Relaxed structures: Au15AgIn4

One point defect at a time was put into Au15AgIn4: Au-on-In antisite (site 1 of 2); In vacancy (site 2 of 2). The perfect cell has 40 atoms. Its lattice was held, and the atoms relaxed.

Au15AgIn4 (P4/mmm), relaxed in r2SCAN:
{"group": "P4/mmm", "cell": {"a": 4.193, "c": 20.71}, "sites": [["Ag", "1a", 0, 0, 0], ["Au", "1c", 0.5, 0.5, 0], ["Au", "2e", 0, 0.5, 0.5], ["Au", "2h", 0.5, 0.5, 0.1979], ["Au", "2h", 0.5, 0.5, 0.3987], ["Au", "4i", 0, 0.5, 0.0974], ["Au", "4i", 0, 0.5, 0.2981], ["In", "2g", 0, 0, 0.1964], ["In", "2g", 0, 0, 0.3992]]}

A neutral Au-on-In antisite (site 1 of 2) in Au15AgIn4 (P4/mmm), 40-atom cell, relaxed in r2SCAN:
{"group": "I4mm", "cell": {"a": 5.929, "c": 41.42}, "sites": [["Ag", "2a", 0, 0, 0.0004], ["Ag", "2a", 0, 0, 0.5008], ["Au", "2a", 0, 0, 0.0988], ["Au", "4b", 0, 0.5, 0.0005], ["Au", "4b", 0, 0.5, 0.0986], ["Au", "4b", 0, 0.5, 0.1993], ["Au", "4b", 0, 0.5, 0.3004], ["Au", "4b", 0, 0.5, 0.4011], ["Au", "8c", 0.2491, 0.2491, 0.049], ["Au", "8c", 0.2494, 0.2494, 0.7498], ["Au", "8c", 0.2497, 0.2497, 0.1487], ["Au", "8c", 0.2498, 0.2498, 0.3509], ["Au", "8c", 0.2498, 0.2498, 0.4517], ["In", "2a", 0, 0, 0.1993], ["In", "2a", 0, 0, 0.3001], ["In", "2a", 0, 0, 0.4019], ["In", "2a", 0, 0, 0.5979], ["In", "2a", 0, 0, 0.6988], ["In", "2a", 0, 0, 0.8004], ["In", "2a", 0, 0, 0.9018]]}

A neutral Au-on-In antisite (site 1 of 2) in Au15AgIn4 (P4/mmm), 40-atom cell, relaxed in PBEsol:
{"group": "I4mm", "cell": {"a": 5.871, "c": 41.079}, "sites": [["Ag", "2a", 0, 0, 0.0004], ["Ag", "2a", 0, 0, 0.5009], ["Au", "2a", 0, 0, 0.0986], ["Au", "4b", 0, 0.5, 0.0006], ["Au", "4b", 0, 0.5, 0.0985], ["Au", "4b", 0, 0.5, 0.1991], ["Au", "4b", 0, 0.5, 0.3004], ["Au", "4b", 0, 0.5, 0.4014], ["Au", "8c", 0.2488, 0.2488, 0.049], ["Au", "8c", 0.2493, 0.2493, 0.1485], ["Au", "8c", 0.2493, 0.2493, 0.7497], ["Au", "8c", 0.2497, 0.2497, 0.4519], ["Au", "8c", 0.2498, 0.2498, 0.351], ["In", "2a", 0, 0, 0.1992], ["In", "2a", 0, 0, 0.3001], ["In", "2a", 0, 0, 0.402], ["In", "2a", 0, 0, 0.5979], ["In", "2a", 0, 0, 0.6986], ["In", "2a", 0, 0, 0.8005], ["In", "2a", 0, 0, 0.902]]}

A neutral In vacancy (site 2 of 2) in Au15AgIn4 (P4/mmm), 40-atom cell, relaxed in r2SCAN:
{"group": "I4mm", "cell": {"a": 5.929, "c": 41.42}, "sites": [["Ag", "2a", 0, 0, 0.0004], ["Ag", "2a", 0, 0, 0.5005], ["Au", "4b", 0, 0.5, 0.0005], ["Au", "4b", 0, 0.5, 0.1009], ["Au", "4b", 0, 0.5, 0.1996], ["Au", "4b", 0, 0.5, 0.2988], ["Au", "4b", 0, 0.5, 0.4003], ["Au", "8c", 0.2447, 0.2447, 0.2479], ["Au", "8c", 0.2448, 0.2448, 0.1515], ["Au", "8c", 0.2498, 0.2498, 0.4512], ["Au", "8c", 0.2499, 0.2499, 0.3497], ["Au", "8c", 0.25, 0.25, 0.5498], ["In", "2a", 0, 0, 0.0998], ["In", "2a", 0, 0, 0.2988], ["In", "2a", 0, 0, 0.4011], ["In", "2a", 0, 0, 0.6], ["In", "2a", 0, 0, 0.6998], ["In", "2a", 0, 0, 0.7985], ["In", "2a", 0, 0, 0.9011]]}

A neutral In vacancy (site 2 of 2) in Au15AgIn4 (P4/mmm), 40-atom cell, relaxed in PBEsol:
{"group": "I4mm", "cell": {"a": 5.871, "c": 41.079}, "sites": [["Ag", "2a", 0, 0, 0.0005], ["Ag", "2a", 0, 0, 0.5005], ["Au", "4b", 0, 0.5, 0.0005], ["Au", "4b", 0, 0.5, 0.1008], ["Au", "4b", 0, 0.5, 0.1995], ["Au", "4b", 0, 0.5, 0.2987], ["Au", "4b", 0, 0.5, 0.4006], ["Au", "8c", 0.2446, 0.2446, 0.2478], ["Au", "8c", 0.2447, 0.2447, 0.1513], ["Au", "8c", 0.2498, 0.2498, 0.5496], ["Au", "8c", 0.2499, 0.2499, 0.8498], ["Au", "8c", 0.2499, 0.2499, 0.4515], ["In", "2a", 0, 0, 0.0996], ["In", "2a", 0, 0, 0.299], ["In", "2a", 0, 0, 0.4013], ["In", "2a", 0, 0, 0.6001], ["In", "2a", 0, 0, 0.6997], ["In", "2a", 0, 0, 0.7984], ["In", "2a", 0, 0, 0.9013]]}
